Relaxed structures: PbSe

Shear strain was applied to PbSe between [110] and [001]. The strain is the decrease of the right angle between them, in hundredths of a radian. Only the atoms relaxed in the strained cells.

PbSe (Fm-3m), +2.25% shear strain between [110] and [001], relaxed in r2SCAN+rVV10 (our DFT code):
{"group": "C2/m", "cell": {"a": 7.44, "b": 4.342, "c": 4.342, "beta": 124.4}, "sites": [["Pb", "2b", 0, 0.5, 0], ["Se", "2c", 0, 0, 0.5]]}

PbSe (Fm-3m), +2.25% shear strain between [110] and [001], relaxed in rVV10 (our DFT code):
{"group": "C2/m", "cell": {"a": 7.56, "b": 4.412, "c": 4.412, "beta": 124.4}, "sites": [["Pb", "2b", 0, 0.5, 0], ["Se", "2c", 0, 0, 0.5]]}

PbSe (Fm-3m), +2.25% shear strain between [110] and [001], relaxed in LDA (VASP):
{"group": "C2/m", "cell": {"a": 7.329, "b": 4.277, "c": 4.277, "beta": 124.4}, "sites": [["Pb", "2b", 0, 0.5, 0], ["Se", "2c", 0, 0, 0.5]]}

PbSe (Fm-3m), +4.5% shear strain between [110] and [001], relaxed in r2SCAN+rVV10 (our DFT code):
{"group": "C2/m", "cell": {"a": 7.361, "b": 4.342, "c": 4.343, "beta": 123.54}, "sites": [["Pb", "2b", 0, 0.5, 0], ["Se", "2c", 0, 0, 0.5]]}

PbSe (Fm-3m), +4.5% shear strain between [110] and [001], relaxed in rVV10 (our DFT code):
{"group": "C2/m", "cell": {"a": 7.479, "b": 4.412, "c": 4.413, "beta": 123.54}, "sites": [["Pb", "2b", 0, 0.5, 0], ["Se", "2c", 0, 0, 0.5]]}

PbSe (Fm-3m), +4.5% shear strain between [110] and [001], relaxed in LDA (VASP):
{"group": "C2/m", "cell": {"a": 7.251, "b": 4.277, "c": 4.278, "beta": 123.54}, "sites": [["Pb", "2b", 0, 0.5, 0], ["Se", "2c", 0, 0, 0.5]]}

PbSe (Fm-3m), +6.75% shear strain between [110] and [001], relaxed in r2SCAN+rVV10 (our DFT code):
{"group": "C2/m", "cell": {"a": 7.281, "b": 4.342, "c": 4.344, "beta": 122.67}, "sites": [["Pb", "2b", 0, 0.5, 0], ["Se", "2c", 0, 0, 0.5]]}

PbSe (Fm-3m), +6.75% shear strain between [110] and [001], relaxed in rVV10 (our DFT code):
{"group": "C2/m", "cell": {"a": 7.398, "b": 4.412, "c": 4.414, "beta": 122.67}, "sites": [["Pb", "2b", 0, 0.5, 0], ["Se", "2c", 0, 0, 0.5]]}

PbSe (Fm-3m), +6.75% shear strain between [110] and [001], relaxed in LDA (VASP):
{"group": "C2/m", "cell": {"a": 7.173, "b": 4.277, "c": 4.279, "beta": 122.67}, "sites": [["Pb", "2b", 0, 0.5, 0], ["Se", "2c", 0, 0, 0.5]]}
